Relaxed structures: CoPt3Ge4

Biaxial strain was applied to CoPt3Ge4 in the (001) plane. Positive strain is tensile. Indices refer to the conventional cell of the ordered crystal (Pm). The atoms and the rest of the lattice relaxed, so that the only stress is the imposed one.

CoPt3Ge4 (Pm), +0.75% biaxial strain in the (001) plane, relaxed in PBE (VASP):
{"group": "Pm", "cell": {"a": 5.651, "b": 3.709, "c": 6.112, "beta": 90.16}, "sites": [["Co", "1b", 0.9998, 0.5, 0.1976], ["Ge", "1a", 0.1743, 0, 0.3959], ["Ge", "1a", 0.7055, 0, 0.1029], ["Ge", "1b", 0.3058, 0.5, 0.9209], ["Ge", "1b", 0.8248, 0.5, 0.576], ["Pt", "1a", 0.4945, 0, 0.6909], ["Pt", "1a", 0.9991, 0, 0.8138], ["Pt", "1b", 0.4962, 0.5, 0.3022]]}

CoPt3Ge4 (Pm), +0.75% biaxial strain in the (001) plane, relaxed in r2SCAN (VASP):
{"group": "Pm", "cell": {"a": 5.597, "b": 3.673, "c": 6.066, "beta": 90.17}, "sites": [["Co", "1b", 0.0016, 0.5, 0.1994], ["Ge", "1a", 0.1742, 0, 0.3973], ["Ge", "1a", 0.7051, 0, 0.1012], ["Ge", "1b", 0.3047, 0.5, 0.9216], ["Ge", "1b", 0.8251, 0.5, 0.575], ["Pt", "1a", 0.4932, 0, 0.6914], ["Pt", "1a", 0.9978, 0, 0.8137], ["Pt", "1b", 0.4983, 0.5, 0.3004]]}

CoPt3Ge4 (Pm), +1.5% biaxial strain in the (001) plane, relaxed in PBE (VASP):
{"group": "Pm", "cell": {"a": 5.693, "b": 3.737, "c": 6.065, "beta": 90.15}, "sites": [["Co", "1b", 0.0005, 0.5, 0.1974], ["Ge", "1a", 0.1745, 0, 0.3946], ["Ge", "1a", 0.7041, 0, 0.1034], ["Ge", "1b", 0.3052, 0.5, 0.9194], ["Ge", "1b", 0.8254, 0.5, 0.5772], ["Pt", "1a", 0.4943, 0, 0.691], ["Pt", "1a", 0.9992, 0, 0.8144], ["Pt", "1b", 0.4968, 0.5, 0.3027]]}

CoPt3Ge4 (Pm), +1.5% biaxial strain in the (001) plane, relaxed in r2SCAN (VASP):
{"group": "Pm", "cell": {"a": 5.638, "b": 3.701, "c": 6.022, "beta": 90.16}, "sites": [["Co", "1b", 0.0026, 0.5, 0.1994], ["Ge", "1a", 0.1744, 0, 0.3962], ["Ge", "1a", 0.7034, 0, 0.1014], ["Ge", "1b", 0.3042, 0.5, 0.9202], ["Ge", "1b", 0.8257, 0.5, 0.5761], ["Pt", "1a", 0.4928, 0, 0.6915], ["Pt", "1a", 0.9978, 0, 0.8144], ["Pt", "1b", 0.4992, 0.5, 0.3008]]}

CoPt3Ge4 (Pm), +2.25% biaxial strain in the (001) plane, relaxed in PBE (VASP):
{"group": "Pm", "cell": {"a": 5.736, "b": 3.764, "c": 6.018, "beta": 90.14}, "sites": [["Co", "1b", 0.0014, 0.5, 0.1974], ["Ge", "1a", 0.1748, 0, 0.3933], ["Ge", "1a", 0.7025, 0, 0.1037], ["Ge", "1b", 0.3047, 0.5, 0.9178], ["Ge", "1b", 0.826, 0.5, 0.5784], ["Pt", "1a", 0.4939, 0, 0.6911], ["Pt", "1a", 0.9992, 0, 0.8151], ["Pt", "1b", 0.4975, 0.5, 0.3033]]}

CoPt3Ge4 (Pm), +2.25% biaxial strain in the (001) plane, relaxed in r2SCAN (VASP):
{"group": "Pm", "cell": {"a": 5.68, "b": 3.728, "c": 5.977, "beta": 90.16}, "sites": [["Co", "1b", 0.0038, 0.5, 0.1995], ["Ge", "1a", 0.1746, 0, 0.395], ["Ge", "1a", 0.7015, 0, 0.1015], ["Ge", "1b", 0.3037, 0.5, 0.9187], ["Ge", "1b", 0.8265, 0.5, 0.5773], ["Pt", "1a", 0.4922, 0, 0.6916], ["Pt", "1a", 0.9976, 0, 0.8151], ["Pt", "1b", 0.5002, 0.5, 0.3013]]}

CoPt3Ge4 (Pm), +2.25% biaxial strain in the (001) plane, other dimensions held, relaxed in PBE (VASP):
{"group": "Pm", "cell": {"a": 5.736, "b": 3.764, "c": 6.16, "beta": 90.18}, "sites": [["Co", "1b", 0.0033, 0.5, 0.1995], ["Ge", "1a", 0.1774, 0, 0.3954], ["Ge", "1a", 0.7071, 0, 0.1037], ["Ge", "1b", 0.3033, 0.5, 0.9196], ["Ge", "1b", 0.8227, 0.5, 0.5773], ["Pt", "1a", 0.4906, 0, 0.6913], ["Pt", "1a", 0.996, 0, 0.8131], ["Pt", "1b", 0.4995, 0.5, 0.3001]]}

CoPt3Ge4 (Pm), +2.25% biaxial strain in the (001) plane, other dimensions held, relaxed in r2SCAN (VASP):
{"group": "Pm", "cell": {"a": 5.68, "b": 3.728, "c": 6.113, "beta": 90.18}, "sites": [["Co", "1b", 0.0055, 0.5, 0.2015], ["Ge", "1a", 0.1772, 0, 0.397], ["Ge", "1a", 0.7058, 0, 0.1014], ["Ge", "1b", 0.3023, 0.5, 0.9204], ["Ge", "1b", 0.8233, 0.5, 0.5762], ["Pt", "1a", 0.4892, 0, 0.692], ["Pt", "1a", 0.9945, 0, 0.8132], ["Pt", "1b", 0.5021, 0.5, 0.2983]]}
